Computed properties of CaNiZnP2 (I-4m2)

The starting structure is that of CaCu2P2 (I4/mmm), with Cu replaced by equal parts of Ni and Zn in one ordered arrangement.

Method
Structure relaxed by PBEsol in a DFT program. Relaxed separately: the machine-learned potential PET-OMat-S and r2SCAN.

Computing times, on virtual CPUs of a shared Intel Xeon (Granite Rapids) server
Method | k-points | One run
PBEsol | 10×10×10 | 25 s on 1 CPU
r2SCAN | 10×10×10 | 2 min on 1 CPU
PET-OMat-S | n/a | under 1 s on 1 CPU
One run is the wall time to compute the 5-atom cell from scratch, at fixed geometry with those k-points, plus any analysis of its bands, orbitals and charges, which differs between methods.

The density of states is a broadened average over interpolated bands, and can be 20% or more from the value at the Fermi level itself. PBEsol: This metal's shear constants change too much with the k-mesh or smearing to give. The properties listed below are for a state with no moment on Ni. The formation energy's elemental references include orthorhombic P.

Structure
The crystal is tetragonal (I-4m2). Its primitive cell in extended XYZ format, in Å:
5
Lattice="-3.8595 0 0 0 -3.8595 0 -1.9298 -1.9298 5.1864" pbc="T T T"
P -1.93 -1.93 1.251
P -3.86 -3.86 3.935
Ca 0 0 0
Ni -3.86 -1.93 2.593
Zn -1.93 -3.86 2.593

Stability
At 0 K, PET-OMat-S finds no imaginary vibration in a supercell of 40 atoms.

Properties
Formation energy (eV/atom): PBEsol gives −0.657, PET-OMat-S gives −0.608, r2SCAN gives −0.674
Volume per atom (Å³): PBEsol gives 15.45, PET-OMat-S gives 15.91, r2SCAN gives 16.35
Bulk modulus (GPa): PET-OMat-S gives 72
Density of states at E_F (states/eV per atom): PBEsol gives 0.45, r2SCAN gives 0.49
Highest phonon at Γ (cm⁻¹): PBEsol gives 306, PET-OMat-S gives 299

It has no band gap in PBEsol, and the states at the Fermi level are mainly Ni d and P p.